Relaxed structures: SnGe2Se2Te

In SnGe2Se2Te, every Ge atom was replaced by Cd, Hg or Pb. Each began in the structure of SnGe2Se2Te, and the atoms and the lattice relaxed within its symmetry.

SnGe2Se2Te (Immm), unstable to distortion according to a learned potential, relaxed in PBE (VASP):
{"group": "Immm", "cell": {"a": 4.164, "b": 5.997, "c": 12.55}, "sites": [["Ge", "4i", 0, 0, 0.3246], ["Se", "4j", 0, 0.5, 0.3268], ["Sn", "2a", 0, 0, 0], ["Te", "2d", 0, 0.5, 0]]}

SnCd2Se2Te (Immm), unstable to distortion according to a learned potential, relaxed in PBE (CP2K):
{"group": "Immm", "cell": {"a": 4.209, "b": 6.143, "c": 12.544}, "sites": [["Cd", "4i", 0, 0, 0.3244], ["Se", "4j", 0, 0.5, 0.328], ["Sn", "2a", 0, 0, 0], ["Te", "2d", 0, 0.5, 0]]}

SnHg2Se2Te (Immm), unstable to distortion according to a learned potential, relaxed in PBE (CP2K):
{"group": "Immm", "cell": {"a": 4.221, "b": 6.166, "c": 12.554}, "sites": [["Hg", "4i", 0, 0, 0.3264], ["Se", "4j", 0, 0.5, 0.3342], ["Sn", "2a", 0, 0, 0], ["Te", "2d", 0, 0.5, 0]]}

SnCd2Se2Te (Immm), held on the lattice of SnGe2Se2Te, relaxed in PBEsol (GPAW):
{"group": "Immm", "cell": {"a": 4.087, "b": 5.87, "c": 12.31}, "sites": [["Cd", "4i", 0, 0, 0.3241], ["Se", "4j", 0, 0.5, 0.3295], ["Sn", "2a", 0, 0, 0], ["Te", "2d", 0, 0.5, 0]]}

SnCd2Se2Te (Immm), held on the lattice of SnGe2Se2Te, relaxed in PBE (CP2K):
{"group": "Immm", "cell": {"a": 4.183, "b": 6.011, "c": 12.597}, "sites": [["Cd", "4i", 0, 0, 0.3246], ["Se", "4j", 0, 0.5, 0.3287], ["Sn", "2a", 0, 0, 0], ["Te", "2d", 0, 0.5, 0]]}
